Relaxed structures: Mo4Cr4CN7

The amount of In in Mo4Cr4CN7 was varied, by putting it in place of one Cr atom (site 4 of 4) in cells of 48 and 16 atoms. In each cell the atoms and the lattice relaxed.

Mo4Cr4CN7 (P3m1), relaxed in r2SCAN (doubtful):
{"group": "P3m1", "cell": {"a": 2.771, "c": 21.714}, "sites": [["C", "1a", 0, 0, 0.3031], ["Cr", "1b", "1/3", "2/3", 0.1278], ["Cr", "1b", "1/3", "2/3", 0.2443], ["Cr", "1b", "1/3", "2/3", 0.6268], ["Cr", "1b", "1/3", "2/3", 0.8771], ["Mo", "1b", "1/3", "2/3", 0.0025], ["Mo", "1b", "1/3", "2/3", 0.3681], ["Mo", "1b", "1/3", "2/3", 0.5014], ["Mo", "1b", "1/3", "2/3", 0.752], ["N", "1a", 0, 0, 0.4333], ["N", "1a", 0, 0, 0.8199], ["N", "1a", 0, 0, 0.9342], ["N", "1c", "2/3", "1/3", 0.0703], ["N", "1c", "2/3", "1/3", 0.185], ["N", "1c", "2/3", "1/3", 0.5699], ["N", "1c", "2/3", "1/3", 0.6843]]}

In substituting for Cr (site 4 of 4) in Mo4Cr4CN7 (P3m1), 25% In, relaxed in PBE (doubtful):
16
Lattice="2.8323 0 0 -1.4162 2.4529 0 0 0 23.2666" pbc="T T T"
Mo -0.1 1.588 0.657
N 1.316 0.77 2.178
Cr -0.1 1.588 3.379
N 1.316 0.77 4.656
Cr -0.1 1.588 5.914
C 1.316 2.405 7.2
Mo -0.1 1.588 8.599
N 1.316 2.405 10
Mo -0.1 1.588 11.48
N 1.316 0.77 12.908
Cr -0.1 1.588 14.192
N 1.316 0.77 15.388
Mo -0.1 1.588 16.908
N 1.316 2.405 18.136
In 1.316 2.405 20.413
N 1.316 2.405 22.699

In substituting for Cr (site 4 of 4) in Mo4Cr4CN7 (P3m1), 25% In, relaxed in r2SCAN (doubtful):
16
Lattice="2.8205 0 0 -1.4103 2.4426 0 0 0 23.1427" pbc="T T T"
Mo -0.1 1.581 0.645
N 1.31 0.767 2.161
Cr -0.1 1.581 3.354
N 1.31 0.767 4.624
Cr -0.1 1.581 5.872
C 1.31 2.395 7.152
Mo -0.1 1.581 8.545
N 1.31 2.395 9.945
Mo -0.1 1.581 11.42
N 1.31 0.767 12.86
Cr -0.1 1.581 14.124
N 1.31 0.767 15.316
Mo -0.1 1.581 16.83
N 1.31 2.395 18.052
In 1.31 2.395 20.306
N 1.31 2.395 22.569
